Relaxed structures: V2O5

In V2O5, one V atom in 8 (4-fold site) was replaced by Ag, Ir or Pb. All runs used one cell of 28 atoms, in which the atoms and the lattice relaxed.

V2O5 (P21/m), relaxed in r2SCAN+rVV10:
{"group": "P2_1/m", "cell": {"a": 6.261, "b": 3.537, "c": 7.044, "beta": 90.52}, "sites": [["O", "2e", 0.0368, 0.75, 0.1984], ["O", "2e", 0.146, 0.25, 0.4676], ["O", "2e", 0.2611, 0.75, 0.6957], ["O", "2e", 0.3236, 0.25, 0.9962], ["O", "2e", 0.4397, 0.75, 0.3241], ["V", "2e", 0.1955, 0.75, 0.4003], ["V", "2e", 0.2581, 0.25, 0.7819]]}

Ag substituting for V (4-fold site) in V2O5 (P21/m), 1 in 8, relaxed in r2SCAN+D3(BJ):
28
Lattice="0.0068 -6.9293 -0.0161 6.3276 -3.4702 -0.0949 -0.0919 -3.4536 7.8957" pbc="T T T"
O 4.457 -7.55 0.145
V 4.713 -4.282 1.341
O 0.226 -0.955 1.467
V 4.727 -7.837 1.666
O 0.155 -4.197 1.74
O 4.549 -9.612 1.963
O 3.373 -5.213 2.213
O 2.821 -7.817 2.329
O 4.572 -5.955 2.499
V 1.256 -7.786 2.815
Ag 1.116 -4.302 3.45
O 0.913 -6.299 3.672
O 0.89 -2.32 3.754
O 5.064 -7.873 4.035
O 5.02 -11.148 4.295
V 4.931 -6.019 4.674
V 4.948 -9.468 4.894
O 3.441 -6.151 5.332
O 1.722 -4.304 5.383
O 3.455 -9.387 5.578
O 1.523 -7.76 5.938
O 5.996 -6.176 5.965
O 6.079 -9.337 6.141
V 1.597 -9.509 6.17
V 1.638 -6.017 6.188
O 1.786 -9.747 7.696
O 4.243 -7.748 7.716
O 2.026 -5.796 7.681

Ir substituting for V (4-fold site) in V2O5 (P21/m), 1 in 8, spin-polarized, relaxed in r2SCAN+D3(BJ):
28
Lattice="0 -7.2194 0 6.2694 -3.6097 0.0094 0.0017 -3.6097 7.0476" pbc="T T T"
O 4.183 -4.512 0.063
O 0.241 -4.512 1.359
O 0.211 -0.902 1.385
V 4.6 -8.122 1.526
V 4.445 -4.512 1.605
O 4.709 -9.888 2.17
O 2.792 -8.122 2.197
O 4.709 -6.355 2.17
O 2.824 -4.512 2.291
V 1.217 -8.122 2.693
Ir 1.086 -4.512 2.978
O 0.963 -6.422 3.315
O 0.963 -2.602 3.315
O 5.28 -11.732 3.795
O 5.484 -8.122 3.75
V 5.044 -9.962 4.199
V 5.044 -6.281 4.199
O 3.519 -9.866 4.746
O 3.519 -6.377 4.746
O 1.683 -4.512 4.907
O 1.645 -8.122 5.042
V 1.625 -9.884 5.526
V 1.625 -6.36 5.526
O 6.045 -13.563 5.615
O 6.045 -9.9 5.615
O 4.291 -11.732 7.044
O 2.003 -9.96 7.035
O 2.003 -6.284 7.035

Ir substituting for V (4-fold site) in V2O5 (P21/m), 1 in 8, spin-polarized, relaxed in rVV10:
28
Lattice="0 -7.2591 0 6.3692 -3.6296 0.0239 0.0178 -3.6296 7.2054" pbc="T T T"
O 2.017 -6.435 0.011
O 2.017 -2.639 0.011
O 4.233 -4.537 0.075
O 0.255 -4.537 1.399
O 0.201 -0.907 1.368
V 4.698 -8.167 1.548
V 4.511 -4.537 1.639
O 4.781 -9.944 2.23
O 2.839 -8.167 2.176
O 4.781 -6.389 2.23
O 2.869 -4.537 2.337
V 1.246 -8.167 2.672
Ir 1.12 -4.537 3.05
O 0.997 -6.486 3.38
O 0.997 -2.587 3.38
O 5.587 -8.167 3.847
O 5.338 -11.796 3.9
V 5.127 -10.016 4.325
V 5.127 -6.317 4.325
O 3.582 -9.905 4.889
O 3.582 -6.428 4.889
O 1.729 -4.537 5.008
O 1.695 -8.167 5.263
V 1.671 -9.943 5.683
O 6.153 -9.95 5.744
V 1.671 -6.39 5.683
O 6.153 -6.383 5.744
O 4.423 -11.796 7.196

Ir substituting for V (4-fold site) in V2O5 (P21/m), 1 in 8, spin-polarized, relaxed in r2SCAN+rVV10:
28
Lattice="0 -7.2268 0 6.262 -3.6134 0.0041 -0.0042 -3.6134 6.9866" pbc="T T T"
O 2.007 -6.349 0.013
O 4.175 -4.517 0.03
O 2.007 -2.685 0.013
O 0.24 -4.517 1.325
O 0.211 -0.903 1.362
V 4.594 -8.13 1.495
V 4.442 -4.517 1.572
O 4.705 -9.899 2.134
O 4.705 -6.361 2.134
O 2.793 -8.13 2.186
O 2.823 -4.517 2.266
V 1.215 -8.13 2.675
Ir 1.083 -4.517 2.948
O 0.955 -6.425 3.286
O 0.955 -2.609 3.286
O 5.472 -8.13 3.712
O 5.274 -11.744 3.761
V 5.034 -9.972 4.159
V 5.034 -6.288 4.159
O 3.505 -9.877 4.701
O 3.505 -6.384 4.701
O 1.678 -4.517 4.877
O 1.632 -8.13 4.998
V 1.618 -9.894 5.49
V 1.618 -6.366 5.49
O 6.032 -13.58 5.579
O 6.032 -9.907 5.579
O 4.266 -11.744 6.953

Pb substituting for V (4-fold site) in V2O5 (P21/m), 1 in 8, spin-polarized, relaxed in r2SCAN+D3(BJ):
28
Lattice="0 -7.002 0 6.6334 -3.501 -0.0118 -0.016 -3.501 6.849" pbc="T T T"
O 1.996 -5.829 0.105
O 1.996 -2.924 0.105
O 6.387 -7.877 0.816
V 4.732 -7.877 1.389
V 5.103 -4.376 1.447
O 0.286 -0.875 1.36
Pb 1.435 -4.376 1.953
O 4.886 -9.635 2.089
O 4.886 -6.119 2.089
O 2.888 -7.877 2.234
O 3.437 -4.376 2.472
V 1.354 -7.877 2.778
O 1.088 -6.101 3.221
O 1.088 -2.652 3.221
O 5.605 -7.877 3.623
O 5.739 -11.378 3.711
V 5.301 -9.609 4.115
V 5.301 -6.145 4.115
O 3.826 -9.605 4.713
O 1.7 -7.877 4.741
O 3.826 -6.15 4.713
O 1.85 -4.376 5.146
V 1.538 -9.643 5.424
V 1.538 -6.111 5.424
O 6.424 -13.178 5.534
O 6.424 -9.578 5.534
O 4.064 -11.378 6.82
O 4.581 -7.877 6.818

Pb substituting for V (4-fold site) in V2O5 (P21/m), 1 in 8, spin-polarized, relaxed in rVV10:
28
Lattice="0 -7.0941 0 6.6649 -3.547 0.013 0.0098 -3.547 7.0076" pbc="T T T"
O 2.02 -5.928 0.097
O 2.02 -2.939 0.097
O 6.428 -7.981 0.835
V 4.747 -7.981 1.43
O 0.287 -0.887 1.397
V 5.115 -4.434 1.489
Pb 1.463 -4.434 2.011
O 4.931 -9.751 2.15
O 4.931 -6.211 2.15
O 2.912 -7.981 2.291
O 3.479 -4.434 2.557
V 1.355 -7.981 2.846
O 1.077 -6.195 3.302
O 1.077 -2.673 3.302
O 5.639 -7.981 3.744
O 5.768 -11.528 3.827
V 5.346 -9.734 4.254
V 5.346 -6.228 4.254
O 3.841 -9.732 4.858
O 1.738 -7.981 4.854
O 3.841 -6.229 4.858
O 1.877 -4.434 5.253
V 1.602 -9.768 5.55
V 1.602 -6.194 5.55
O 6.473 -13.345 5.68
O 6.473 -9.71 5.68
O 4.104 -11.528 6.992
O 4.619 -7.981 6.994

Pb substituting for V (4-fold site) in V2O5 (P21/m), 1 in 8, spin-polarized, relaxed in r2SCAN+rVV10:
28
Lattice="0 -7.0162 0 6.5828 -3.5081 0.0056 0.002 -3.5081 6.8283" pbc="T T T"
O 1.996 -5.847 0.12
O 1.996 -2.923 0.12
O 6.353 -7.893 0.812
O 0.295 -0.877 1.34
V 4.697 -7.893 1.389
V 5.061 -4.385 1.448
Pb 1.423 -4.385 1.965
O 4.858 -9.654 2.088
O 4.858 -6.132 2.088
O 2.876 -7.893 2.244
O 3.418 -4.385 2.495
V 1.335 -7.893 2.774
O 1.07 -6.116 3.218
O 1.07 -2.654 3.218
O 5.575 -7.893 3.62
O 5.711 -11.401 3.713
V 5.278 -9.627 4.121
V 5.278 -6.16 4.121
O 3.79 -9.621 4.707
O 1.697 -7.893 4.741
O 3.79 -6.166 4.707
O 1.848 -4.385 5.131
V 1.565 -9.662 5.415
V 1.565 -6.125 5.415
O 6.386 -13.207 5.539
O 6.386 -9.596 5.539
O 4.05 -11.401 6.795
O 4.545 -7.893 6.801
